Crystal record: Au2Cu2SnBi (Cmmm)

This crystal was modelled from Au2Cu2SnBi (I4mm; itself made from CuAuSn by substitution) by rearranging the Sn and Bi atoms into a pattern of space group Cmmm.

How was it computed?
The geometry is from r2SCAN (VASP, 500 eV cutoff) under symmetry constraints. Values from PBEsol (VASP) and the machine-learned potential PET-OMat-S follow a separate relaxation.

Computing times, on virtual CPUs of a shared AMD EPYC server
Method | k-points | One run
r2SCAN (VASP) | 6×6×6 | not given
r2SCAN (GPAW) | 6×6×6 | 9.3 min on 8 CPUs
PBEsol (VASP) | 6×6×6 | not given
v2-sregTM (VASP) | 6×6×6 | not given
PET-OMat-S | n/a | under 1 s on 1 CPU
One run is the wall time to compute the 12-atom cell from scratch, at fixed geometry with those k-points, plus any analysis of its bands, orbitals and charges, which differs between methods.

The density of states is a broadened average over interpolated bands, and can be 20% or more from the value at the Fermi level itself. The k-mesh alone can make changes of about 3% in the density of states, so its trend here is hardly resolved.

Where are the atoms?
The crystal is orthorhombic (Cmmm). Its primitive cell in extended XYZ format, in Å:
12
Lattice="-4.2844 4.2844 0 -4.244 -4.244 0 2.122 2.122 6.3416" pbc="T T T"
Cu 0.02 1.933 6.313
Cu -4.305 2.351 6.313
Cu -2.351 4.305 6.313
Cu -1.933 -0.02 6.313
Sn 0 0 4.303
Sn -2.122 -2.122 1.983
Bi -4.264 0.02 4.368
Bi -2.142 2.142 1.917
Au -2.142 2.142 4.805
Au -2.122 -2.122 4.722
Au 0 0 1.564
Au -4.264 0.02 1.48

What does the calculation predict?
Property | r2SCAN | PBEsol | PET-OMat-S
Formation energy (eV/atom) | −0.010 | −0.063 | −0.053
Volume per atom (Å³) | 19.22 | 18.70 | 19.68
Bulk modulus (GPa) | n/a | n/a | 89
Density of states within 0.4 eV of E_F (states/eV per atom) | 0.34 | 0.34 | n/a

It has no band gap in r2SCAN.

What is known of its stability?
At 0 K, PET-OMat-S finds a vibration that is very soft or unstable.